Relaxed structures: Ru2CoCu

Films of Ru2CoCu with (11-20) faces were cut to different thicknesses. Each has the bulk's composition, and bare surfaces. The in-plane lattice was held at the bulk's, and all atoms relaxed.

Ru2CoCu (P-6m2), spin-polarized, relaxed in r2SCAN:
{"group": "P-6m2", "cell": {"a": 2.628, "c": 8.401}, "sites": [["Co", "1b", 0, 0, 0.5], ["Cu", "1a", 0, 0, 0], ["Ru", "2h", "1/3", "2/3", 0.26]]}

The (11-20) surface of Ru2CoCu (P-6m2), 3.9 Å film, spin-polarized, relaxed in r2SCAN:
12
Lattice="8.4014 0 0 0 4.5516 0 0 0 15.6154" pbc="T T F"
Ru 2.143 0.832 6.606
Ru 6.258 0.832 6.606
Cu 0 2.231 6.613
Co 4.201 2.155 6.626
Co 4.201 0.015 7.808
Ru 2.186 3.094 7.808
Ru 6.216 3.094 7.808
Cu 0 4.457 7.808
Ru 2.143 0.832 9.009
Ru 6.258 0.832 9.009
Cu 0 2.231 9.002
Co 4.201 2.155 8.99

The (11-20) surface of Ru2CoCu (P-6m2), 3.9 Å film, spin-polarized, relaxed in PBEsol:
12
Lattice="8.2804 0 0 0 4.5301 0 0 0 15.6154" pbc="T T F"
Ru 2.157 0.826 6.616
Ru 6.124 0.826 6.616
Cu 0 2.22 6.597
Co 4.14 2.206 6.634
Ru 2.143 3.077 7.808
Ru 6.137 3.077 7.808
Co 4.14 4.409 7.808
Cu 0 4.462 7.808
Ru 2.157 0.826 9
Ru 6.124 0.826 9
Cu 0 2.22 9.018
Co 4.14 2.206 8.981

The (11-20) surface of Ru2CoCu (P-6m2), 5.2 Å film, spin-polarized, relaxed in r2SCAN:
16
Lattice="8.4014 0 0 0 4.5516 0 0 0 16.9232" pbc="T T F"
Ru 2.147 0.802 6.586
Ru 6.254 0.802 6.586
Cu 0 2.254 6.647
Co 4.201 2.209 6.721
Ru 2.128 3.066 7.748
Ru 6.274 3.066 7.748
Co 4.201 4.526 7.734
Cu 0 4.517 7.755
Ru 2.128 0.79 9.175
Ru 6.274 0.79 9.175
Cu 0 2.241 9.169
Co 4.201 2.25 9.189
Co 4.201 4.485 10.202
Ru 2.147 3.078 10.337
Ru 6.254 3.078 10.337
Cu 0 4.529 10.276

The (11-20) surface of Ru2CoCu (P-6m2), 5.2 Å film, spin-polarized, relaxed in PBEsol:
16
Lattice="8.2804 0 0 0 4.5301 0 0 0 16.9232" pbc="T T F"
Ru 2.189 0.818 6.59
Ru 6.091 0.818 6.59
Cu 0 2.2 6.703
Co 4.14 2.22 6.718
Cu 0 4.49 7.697
Ru 2.131 3.069 7.821
Ru 6.149 3.069 7.821
Co 4.14 4.456 7.801
Ru 2.131 0.804 9.102
Ru 6.149 0.804 9.102
Co 4.14 2.191 9.122
Cu 0 2.225 9.226
Cu 0 4.465 10.22
Co 4.14 4.485 10.205
Ru 2.189 3.083 10.334
Ru 6.091 3.083 10.334

The (11-20) surface of Ru2CoCu (P-6m2), 6.5 Å film, spin-polarized, relaxed in r2SCAN:
20
Lattice="8.4014 0 0 0 4.5516 0 0 0 18.2309" pbc="T T F"
Ru 2.175 0.799 6.577
Ru 6.226 0.799 6.577
Cu 0 2.215 6.661
Co 4.201 2.218 6.668
Co 4.201 0.006 7.798
Ru 2.168 3.079 7.76
Ru 6.233 3.079 7.76
Cu 0 4.5 7.779
Ru 2.113 0.775 9.115
Ru 6.289 0.775 9.115
Co 4.201 2.212 9.115
Cu 0 2.299 9.115
Co 4.201 0.006 10.433
Ru 2.168 3.079 10.471
Ru 6.233 3.079 10.471
Cu 0 4.5 10.452
Cu 0 2.215 11.57
Co 4.201 2.218 11.563
Ru 2.175 0.799 11.654
Ru 6.226 0.799 11.654

The (11-20) surface of Ru2CoCu (P-6m2), 6.5 Å film, spin-polarized, relaxed in PBEsol:
20
Lattice="8.2804 0 0 0 4.5301 0 0 0 18.2309" pbc="T T F"
Ru 2.176 0.814 6.598
Ru 6.105 0.814 6.598
Cu 0 2.202 6.651
Co 4.14 2.249 6.676
Ru 2.142 3.055 7.762
Ru 6.138 3.055 7.762
Cu 0 4.493 7.792
Co 4.14 4.465 7.831
Ru 2.169 0.747 9.115
Ru 6.111 0.747 9.115
Cu 0 2.254 9.115
Co 4.14 2.281 9.115
Cu 0 4.493 10.439
Co 4.14 4.465 10.4
Ru 2.142 3.055 10.469
Ru 6.138 3.055 10.469
Ru 2.176 0.814 11.632
Ru 6.105 0.814 11.632
Cu 0 2.202 11.58
Co 4.14 2.249 11.554

The (11-20) surface of Ru2CoCu (P-6m2), 7.8 Å film, spin-polarized, relaxed in r2SCAN:
24
Lattice="8.4014 0 0 0 4.5516 0 0 0 19.5386" pbc="T T F"
Ru 2.184 0.779 6.565
Ru 6.217 0.779 6.565
Cu 0 2.192 6.71
Co 4.201 2.211 6.726
Ru 2.152 3.064 7.776
Ru 6.249 3.064 7.776
Cu 0 4.493 7.794
Co 4.201 4.544 7.787
Ru 2.163 0.803 9.095
Ru 6.238 0.803 9.095
Cu 0 2.299 9.183
Co 4.201 2.278 9.165
Cu 0 0.023 10.356
Co 4.201 0.003 10.373
Ru 2.163 3.079 10.444
Ru 6.238 3.079 10.444
Cu 0 2.217 11.744
Ru 2.152 0.788 11.763
Ru 6.249 0.788 11.763
Co 4.201 2.268 11.752
Cu 0 4.467 12.829
Co 4.201 4.487 12.812
Ru 2.184 3.055 12.974
Ru 6.217 3.055 12.974

The (11-20) surface of Ru2CoCu (P-6m2), 7.8 Å film, spin-polarized, relaxed in PBEsol:
24
Lattice="8.2804 0 0 0 4.5301 0 0 0 19.5386" pbc="T T F"
Ru 2.198 0.786 6.576
Ru 6.082 0.786 6.576
Cu 0 2.16 6.728
Co 4.14 2.243 6.706
Ru 2.145 3.046 7.793
Ru 6.136 3.046 7.793
Cu 0 4.469 7.764
Co 4.14 4.465 7.841
Ru 2.16 0.791 9.081
Ru 6.12 0.791 9.081
Cu 0 2.296 9.204
Co 4.14 2.3 9.151
Cu 0 0.03 10.334
Co 4.14 0.035 10.387
Ru 2.16 3.056 10.457
Ru 6.12 3.056 10.457
Ru 2.145 0.781 11.746
Ru 6.136 0.781 11.746
Co 4.14 2.2 11.697
Cu 0 2.204 11.775
Cu 0 4.425 12.811
Co 4.14 4.508 12.832
Ru 2.198 3.051 12.963
Ru 6.082 3.051 12.963
